Monoclinic Zr3NiSi3 from first principles

The starting structure is a calculated one from the Alexandria database (agm005929345).

We optimised the atoms and lattice with plane-wave r2SCAN in our DFT code, keeping the symmetry. For comparison we relaxed it with PBEsol (our DFT code), the machine-learned potential MACE-MPA-0 and the hybrid HSE06 (our DFT code).

Computing times, on virtual CPUs of a shared AMD EPYC server
Method | k-points | One run
r2SCAN (our DFT code) | 8×8×3 | 1.9 min on 1 CPU
PBEsol (our DFT code) | 8×8×3 | 68 s on 1 CPU
rMS-RPBEl (VASP) | 8×8×3 | not given
r2SCAN+rVV10 (our DFT code) | 8×8×3 | 3.1 min on 4 CPUs
HSE06 (our DFT code) | 8×8×3 | 59 s on 8 CPUs
MACE-MPA-0 | n/a | under 1 s on 1 CPU
One run is the wall time to compute the 14-atom cell from scratch, at fixed geometry with those k-points, plus any analysis of its bands, orbitals and charges, which differs between methods.

The properties listed below are for a state with no moment on Ni. HSE06 tends to make a metal's bands too wide and its moments too large, so a GGA is often nearer to measurement. The density of states is a broadened average over interpolated bands, and can be 20% or more from the value at the Fermi level itself. The k-mesh alone can make changes of about 3% in the density of states, so its trend here is hardly resolved.

The crystal is monoclinic (C2/m). Its primitive cell in extended XYZ format, in Å:
14
Lattice="4.9297 -1.9243 -0.0016 4.9297 1.9243 -0.0016 -4.4499 0 12.1637" pbc="T T T"
Si 1.537 0 5.556
Si 3.873 0 6.605
Si -0.303 0 11.238
Si 5.712 0 0.923
Si 1.175 0 9.301
Si 4.234 0 2.859
Ni -0.108 0 7.332
Ni 5.517 0 4.828
Zr -1.47 0 4.604
Zr 6.88 0 7.556
Zr -3.045 0 11.197
Zr 8.454 0 0.963
Zr 1.429 0 2.761
Zr 3.981 0 9.4

Property | Method and value
Formation energy (eV/atom) | r2SCAN gives −0.976, PBEsol gives −1.016, MACE-MPA-0 gives −0.939, HSE06 gives −1.022
Bulk modulus (GPa) | PBEsol gives 162, MACE-MPA-0 gives 149
Density of states within 0.4 eV of E_F (states/eV per atom) | r2SCAN gives 0.46, PBEsol gives 0.49, HSE06 gives 0.35
Shear modulus (GPa) | PBEsol gives 95, MACE-MPA-0 gives 95

At 0 K, PBEsol finds no imaginary vibration at the zone centre.